Relaxed structures: CuIn3

The crystal structure of CuIn3 was changed from C2/m to Pm-3m or P63/mmc. The composition was held, and the atoms and the lattice relaxed within each structure's symmetry.

CuIn3 (C2/m), unstable to distortion according to a learned potential, relaxed in PBEsol (GPAW):
{"group": "C2/m", "cell": {"a": 5.818, "b": 3.392, "c": 8.856, "beta": 102.62}, "sites": [["Cu", "2c", 0, 0, 0.5], ["In", "2b", 0, 0.5, 0], ["In", "4i", 0.2366, 0.5, 0.7125]]}

CuIn3 (Pm-3m), unstable to distortion according to a learned potential, relaxed in PBEsol (GPAW):
{"group": "Pm-3m", "cell": {"a": 4.38}, "sites": [["Cu", "1a", 0, 0, 0], ["In", "3c", 0, 0.5, 0.5]]}

CuIn3 (P63/mmc), unstable to distortion according to a learned potential, relaxed in PBEsol (GPAW):
{"group": "P6_3/mmc", "cell": {"a": 6.778, "c": 4.355}, "sites": [["Cu", "2d", "1/3", "2/3", 0.75], ["In", "6h", 0.18, 0.36, 0.25]]}
